Relaxed structures: HoPO4

The outermost plane of O on both faces of a (110) film of HoPO4 was replaced by S or Se. The film has 24 atoms in its cell. They relaxed, at the in-plane lattice that an earlier step gave it.

A (110) film of HoPO4, about 10 Å thick, with S for the outermost O, spin-polarized, relaxed in PBEsol:
24
Lattice="5.7272 0 0 -2.5919 5.1071 0 0 0 22.1097" pbc="T T F"
S 4.722 1.005 5.893
S -1.587 4.102 5.893
P -1.296 2.554 7.149
Ho 2.864 0 7.524
O 3.197 2.204 8.06
O -0.062 2.903 8.06
O 1.233 0.363 9.001
O 1.902 4.744 9.001
Ho 1.568 2.554 9.8
P 0 0 9.866
O -0.218 1.279 10.701
O 3.353 3.828 10.701
O 2.646 1.279 11.408
O 0.49 3.828 11.408
P 2.864 0 12.243
Ho -1.296 2.554 12.31
O 4.096 0.363 13.108
O -0.961 4.744 13.108
O 0.333 2.204 14.05
O 2.802 2.903 14.05
Ho 0 0 14.586
P 1.568 2.554 14.961
S 1.858 1.005 16.217
S 1.277 4.102 16.217

A (110) film of HoPO4, about 10 Å thick, with S for the outermost O, spin-polarized, relaxed in r2SCAN:
24
Lattice="5.7272 0 0 -2.5919 5.1071 0 0 0 22.1097" pbc="T T F"
S 4.629 1.001 5.909
S -1.493 4.106 5.909
P -1.296 2.554 7.143
Ho 2.864 0 7.529
O 3.204 2.225 8.094
O -0.068 2.882 8.094
O 1.225 0.369 9.04
O 1.91 4.738 9.04
Ho 1.568 2.554 9.787
P 0 0 9.893
O -0.217 1.273 10.729
O 3.352 3.834 10.729
O 2.647 1.273 11.381
O 0.488 3.834 11.381
P 2.864 0 12.217
Ho -1.296 2.554 12.322
O 4.089 0.369 13.069
O -0.954 4.738 13.069
O 0.34 2.225 14.015
O 2.795 2.882 14.015
Ho 0 0 14.581
P 1.568 2.554 14.966
S 1.765 1.001 16.201
S 1.37 4.106 16.201

A (110) film of HoPO4, about 10 Å thick, with Se for the outermost O, spin-polarized, relaxed in PBEsol:
24
Lattice="5.7272 0 0 -2.5919 5.1071 0 0 0 22.1097" pbc="T T F"
Se 4.703 0.969 5.637
Se -1.568 4.138 5.637
P -1.296 2.554 7.109
Ho 2.864 0 7.523
O 3.2 2.215 8.008
O -0.064 2.893 8.008
O 1.225 0.362 8.975
O 1.911 4.745 8.975
Ho 1.568 2.554 9.807
P 0 0 9.853
O -0.225 1.275 10.689
O 3.361 3.832 10.689
O 2.638 1.275 11.42
O 0.497 3.832 11.42
P 2.864 0 12.256
Ho -1.296 2.554 12.302
O 4.088 0.362 13.135
O -0.953 4.745 13.135
O 0.336 2.215 14.101
O 2.799 2.893 14.101
Ho 0 0 14.587
P 1.568 2.554 15
Se 1.84 0.969 16.472
Se 1.296 4.138 16.472
